Relaxed structures: KInBr3

In KInBr3, one In atom in 8 (site 2 of 2) was replaced by Si, Ga or Tl. All runs used one cell of 40 atoms, in which the atoms and the lattice relaxed.

KInBr3 (P-3), relaxed in r2SCAN:
{"group": "P-3", "cell": {"a": 8.595, "c": 10.874}, "sites": [["Br", "6g", 0.0891, 0.3926, 0.1233], ["Br", "6g", 0.0996, 0.3841, 0.6235], ["In", "2d", "1/3", "2/3", 0.7458], ["In", "2d", "1/3", "2/3", 0.9984], ["K", "2c", 0, 0, 0.2355], ["K", "2d", "1/3", "2/3", 0.3727]]}

Si substituting for In (site 2 of 2) in KInBr3 (P-3), 1 in 8, spin-polarized, relaxed in r2SCAN:
40
Lattice="8.5665 0 0 -4.2832 7.4188 0 0 0 21.8864" pbc="T T T"
In 4.283 2.473 0.011
Br -0.913 2.892 1.319
Br 2.235 5.183 1.319
Br -1.323 6.763 1.319
K 0 0 2.621
In 4.283 2.473 2.757
Br 5.686 0.718 4.077
Br 2.062 2.136 4.077
Br 5.102 4.565 4.077
K 0 4.946 4.144
K 4.283 2.473 6.822
Br -0.863 2.833 6.793
Br 2.261 5.255 6.793
Br -1.398 6.75 6.793
K 0 0 8.137
In 0 4.946 8.238
Br 5.622 0.621 9.679
Br 2.01 2.239 9.679
Br 5.217 4.559 9.679
In 4.283 2.473 10.924
Si 0 4.946 11.17
Br -0.881 3.061 12.336
Br 2.073 5.125 12.336
Br -1.192 6.651 12.336
K 0 0 13.371
In 4.283 2.473 13.685
Br 5.758 0.762 15.005
Br 2.064 2.051 15.005
Br 5.027 4.606 15.005
K 0 4.946 15.17
K 4.283 2.473 17.823
Br -0.79 2.848 17.771
Br 2.212 5.311 17.771
Br -1.422 6.679 17.771
In 0 4.946 19.134
K 0 0 19.363
Br 5.572 0.656 20.511
Br 2.065 2.265 20.511
Br 5.213 4.498 20.511
In 0 4.946 21.88

Si substituting for In (site 2 of 2) in KInBr3 (P-3), 1 in 8, spin-polarized, relaxed in PBEsol:
40
Lattice="8.4373 0 0 -4.2186 7.3069 0 0 0 21.7354" pbc="T T T"
In 4.219 2.436 0.025
Br -0.949 2.848 1.33
Br 2.226 5.061 1.33
Br -1.277 6.704 1.33
K 0 0 2.593
In 4.219 2.436 2.754
Br 5.623 0.7 4.085
Br 2.014 2.088 4.085
Br 5.02 4.519 4.085
K 0 4.871 4.119
Br -0.838 2.77 6.741
Br 2.239 5.197 6.741
Br -1.401 6.647 6.741
K 4.219 2.436 6.77
K 0 0 8.139
In 0 4.871 8.192
Br 5.451 0.515 9.569
Br 1.939 2.329 9.569
Br 5.266 4.463 9.569
In 4.219 2.436 10.832
Si 0 4.871 11.051
Br -0.899 3.004 12.236
Br 2.067 5.026 12.236
Br -1.168 6.584 12.236
K 0 0 13.319
In 4.219 2.436 13.586
Br 5.676 0.731 14.921
Br 2.013 2.026 14.921
Br 4.966 4.55 14.921
K 0 4.871 15.053
Br -0.774 2.781 17.626
Br 2.197 5.246 17.626
Br -1.423 6.587 17.626
K 4.219 2.436 17.706
In 0 4.871 18.995
K 0 0 19.242
Br 5.465 0.604 20.361
Br 2.009 2.272 20.361
Br 5.182 4.431 20.361
In 0 4.871 21.724

Si substituting for In (site 2 of 2) in KInBr3 (P-3), 1 in 8, spin-polarized, relaxed in HSE06:
40
Lattice="8.6655 0 0 -4.3327 7.5045 0 0 0 22.1617" pbc="T T T"
In 0 5.003 0.001
Br -0.906 2.944 1.305
Br 2.236 5.248 1.305
Br -1.33 6.817 1.305
K 0 0 2.615
In 4.333 2.502 2.752
Br 5.746 0.757 4.066
Br 2.115 2.15 4.066
Br 5.137 4.598 4.066
K 0 5.003 4.217
K 4.333 2.502 6.885
Br -0.864 2.879 6.91
Br 2.271 5.317 6.91
Br -1.407 6.813 6.91
K 0 0 8.238
In 0 5.003 8.351
Br 5.676 0.654 9.836
Br 2.061 2.262 9.836
Br 5.261 4.589 9.836
In 4.333 2.502 11.058
Si 0 5.003 11.324
Br -0.858 3.126 12.487
Br 2.055 5.198 12.487
Br -1.196 6.685 12.487
K 0 0 13.551
In 4.333 2.502 13.83
Br 5.823 0.813 15.152
Br 2.125 2.055 15.152
Br 5.05 4.637 15.152
K 0 5.003 15.384
Br -0.77 2.901 18.044
Br 2.206 5.387 18.044
Br -1.435 6.721 18.044
K 4.333 2.502 18.06
In 0 5.003 19.405
K 0 0 19.646
Br 5.63 0.691 20.786
Br 2.116 2.283 20.786
Br 5.252 4.53 20.786
In 4.333 2.502 22.156

Ga substituting for In (site 2 of 2) in KInBr3 (P-3), 1 in 8, relaxed in r2SCAN:
40
Lattice="8.5994 0 0 -4.2997 7.4473 0 0 0 21.5443" pbc="T T T"
In 4.3 2.482 0.03
In 0 4.965 0.012
Br -0.93 2.929 1.363
Br 2.228 5.178 1.363
Br -1.298 6.788 1.363
K 0 0 2.538
In 4.3 2.482 2.776
Br 5.74 0.75 4.098
Br 2.079 2.101 4.098
Br 5.08 4.596 4.098
K 0 4.965 4.123
K 4.3 2.482 6.781
Br -0.82 2.91 6.825
Br 2.189 5.282 6.825
Br -1.369 6.702 6.825
K 0 0 8.114
In 0 4.965 8.237
Br 5.656 0.675 9.437
Br 2.057 2.211 9.437
Br 5.186 4.561 9.437
In 4.3 2.482 10.732
Ga 0 4.965 10.847
Br -0.89 3.024 11.994
Br 2.126 5.165 11.994
Br -1.236 6.706 11.994
K 0 0 13.087
In 4.3 2.482 13.471
Br 5.777 0.763 14.768
Br 2.072 2.063 14.768
Br 5.05 4.621 14.768
K 0 4.965 14.774
K 4.3 2.482 17.518
Br -0.806 2.871 17.47
Br 2.216 5.313 17.47
Br -1.41 6.71 17.47
In 0 4.965 18.811
K 0 0 18.968
Br 5.615 0.667 20.219
Br 2.07 2.251 20.219
Br 5.214 4.529 20.219

Ga substituting for In (site 2 of 2) in KInBr3 (P-3), 1 in 8, relaxed in PBEsol:
40
Lattice="8.481 0 0 -4.2405 7.3447 0 0 0 21.4061" pbc="T T T"
In 4.24 2.448 0.033
In 0 4.896 0.002
Br -0.962 2.886 1.361
Br 2.222 5.068 1.361
Br -1.26 6.735 1.361
K 0 0 2.517
In 4.24 2.448 2.762
Br 5.676 0.729 4.09
Br 2.034 2.064 4.09
Br 5.011 4.551 4.09
K 0 4.896 4.088
K 4.24 2.448 6.739
Br -0.8 2.846 6.758
Br 2.175 5.229 6.758
Br -1.375 6.614 6.758
K 0 0 8.106
In 0 4.896 8.174
Br 5.541 0.616 9.358
Br 2.004 2.238 9.358
Br 5.177 4.491 9.358
In 4.24 2.448 10.665
Ga 0 4.896 10.772
Br -0.916 2.971 11.929
Br 2.125 5.066 11.929
Br -1.209 6.652 11.929
K 0 0 13.038
In 4.24 2.448 13.39
Br 5.706 0.74 14.698
Br 2.028 2.033 14.698
Br 4.987 4.572 14.698
K 0 4.896 14.671
Br -0.79 2.808 17.333
Br 2.204 5.256 17.333
Br -1.413 6.625 17.333
K 4.24 2.448 17.412
In 0 4.896 18.678
K 0 0 18.872
Br 5.511 0.615 20.073
Br 2.018 2.265 20.073
Br 5.193 4.465 20.073

Ga substituting for In (site 2 of 2) in KInBr3 (P-3), 1 in 8, relaxed in HSE06:
40
Lattice="8.7014 0 0 -4.3507 7.5357 0 0 0 21.7799" pbc="T T T"
In 4.351 2.512 0.018
In 0 5.024 0.021
Br -0.915 2.981 1.353
Br 2.226 5.252 1.353
Br -1.311 6.838 1.353
K 0 0 2.539
In 4.351 2.512 2.773
Br 5.8 0.793 4.091
Br 2.137 2.116 4.091
Br 5.115 4.627 4.091
K 0 5.024 4.174
K 4.351 2.512 6.85
Br -0.794 2.957 6.939
Br 2.187 5.369 6.939
Br -1.393 6.745 6.939
K 0 0 8.255
In 0 5.024 8.337
Br 5.71 0.714 9.556
Br 2.114 2.234 9.556
Br 5.228 4.588 9.556
In 4.351 2.512 10.843
Ga 0 5.024 10.962
Br -0.871 3.074 12.103
Br 2.124 5.245 12.103
Br -1.253 6.752 12.103
K 0 0 13.242
In 4.351 2.512 13.594
Br 5.836 0.808 14.892
Br 2.133 2.077 14.892
Br 5.083 4.65 14.892
K 0 5.024 14.936
K 4.351 2.512 17.714
Br -0.785 2.924 17.708
Br 2.211 5.394 17.708
Br -1.426 6.753 17.708
In 0 5.024 19.043
K 0 0 19.216
Br 5.674 0.705 20.457
Br 2.124 2.27 20.457
Br 5.254 4.561 20.457

Tl substituting for In (site 2 of 2) in KInBr3 (P-3), 1 in 8, relaxed in r2SCAN:
40
Lattice="8.5948 0 0 -4.2974 7.4433 0 0 0 21.7677" pbc="T T T"
In 4.297 2.481 0.013
Br -0.92 2.926 1.339
Br 2.224 5.183 1.339
Br -1.303 6.777 1.339
K 0 0 2.546
In 4.297 2.481 2.76
K 0 4.962 3.983
Br 5.718 0.741 4.102
Br 2.08 2.121 4.102
Br 5.094 4.581 4.102
K 4.297 2.481 6.826
Br -0.758 2.814 6.786
Br 2.239 5.38 6.786
Br -1.482 6.693 6.786
In 0 4.962 7.991
K 0 0 8.596
Br 5.544 0.656 9.491
Br 2.094 2.314 9.491
Br 5.255 4.473 9.491
Tl 0 4.962 10.751
In 4.297 2.481 10.922
Br -0.943 2.869 12.253
Br 2.284 5.192 12.253
Br -1.341 6.825 12.253
K 0 0 13.55
In 4.297 2.481 13.667
K 0 4.962 14.858
Br 5.692 0.729 15.013
Br 2.083 2.149 15.013
Br 5.117 4.565 15.013
K 4.297 2.481 17.703
Br -0.797 2.855 17.674
Br 2.223 5.326 17.674
Br -1.427 6.706 17.674
In 0 4.962 18.982
K 0 0 19.186
Br 5.61 0.663 20.438
Br 2.067 2.254 20.438
Br 5.216 4.526 20.438
In 0 4.962 21.729

Tl substituting for In (site 2 of 2) in KInBr3 (P-3), 1 in 8, relaxed in PBEsol:
40
Lattice="8.4815 0 0 -4.2407 7.3452 0 0 0 21.6106" pbc="T T T"
In 4.241 2.448 0.023
Br -0.956 2.888 1.346
Br 2.218 5.073 1.346
Br -1.261 6.729 1.346
K 0 0 2.512
In 4.241 2.448 2.753
K 0 4.897 3.955
Br 5.665 0.726 4.097
Br 2.036 2.076 4.097
Br 5.02 4.544 4.097
Br -0.752 2.763 6.711
Br 2.224 5.313 6.711
Br -1.472 6.615 6.711
K 4.241 2.448 6.784
In 0 4.897 7.939
K 0 0 8.483
Br 5.462 0.617 9.407
Br 2.044 2.306 9.407
Br 5.216 4.422 9.407
Tl 0 4.897 10.688
In 4.241 2.448 10.846
Br -0.99 2.842 12.184
Br 2.274 5.067 12.184
Br -1.284 6.781 12.184
K 0 0 13.413
In 4.241 2.448 13.575
K 0 4.897 14.758
Br 5.642 0.715 14.925
Br 2.039 2.101 14.925
Br 5.041 4.529 14.925
Br -0.786 2.799 17.525
Br 2.21 5.265 17.525
Br -1.424 6.626 17.525
K 4.241 2.448 17.584
In 0 4.897 18.84
K 0 0 19.06
Br 5.513 0.613 20.281
Br 2.015 2.264 20.281
Br 5.194 4.468 20.281
In 0 4.897 21.571

Tl substituting for In (site 2 of 2) in KInBr3 (P-3), 1 in 8, relaxed in HSE06:
40
Lattice="8.698 0 0 -4.349 7.5327 0 0 0 21.9833" pbc="T T T"
In 4.349 2.511 0.008
Br -0.907 2.981 1.336
Br 2.221 5.256 1.336
Br -1.313 6.828 1.336
K 0 0 2.537
In 4.349 2.511 2.766
K 0 5.022 4.011
Br 5.784 0.785 4.101
Br 2.137 2.131 4.101
Br 5.126 4.616 4.101
K 4.349 2.511 6.899
Br -0.743 2.876 6.903
Br 2.23 5.451 6.903
Br -1.487 6.739 6.903
In 0 5.022 8.108
K 0 0 8.684
Br 5.623 0.702 9.611
Br 2.146 2.312 9.611
Br 5.278 4.518 9.611
Tl 0 5.022 10.874
In 4.349 2.511 11.018
Br -0.931 2.936 12.355
Br 2.272 5.258 12.355
Br -1.341 6.871 12.355
K 0 0 13.623
In 4.349 2.511 13.775
K 0 5.022 14.998
Br 5.762 0.775 15.11
Br 2.139 2.156 15.11
Br 5.146 4.602 15.11
K 4.349 2.511 17.872
Br -0.78 2.91 17.897
Br 2.219 5.402 17.897
Br -1.439 6.753 17.897
In 0 5.022 19.198
K 0 0 19.406
Br 5.672 0.701 20.664
Br 2.121 2.27 20.664
Br 5.255 4.561 20.664
In 0 5.022 21.956
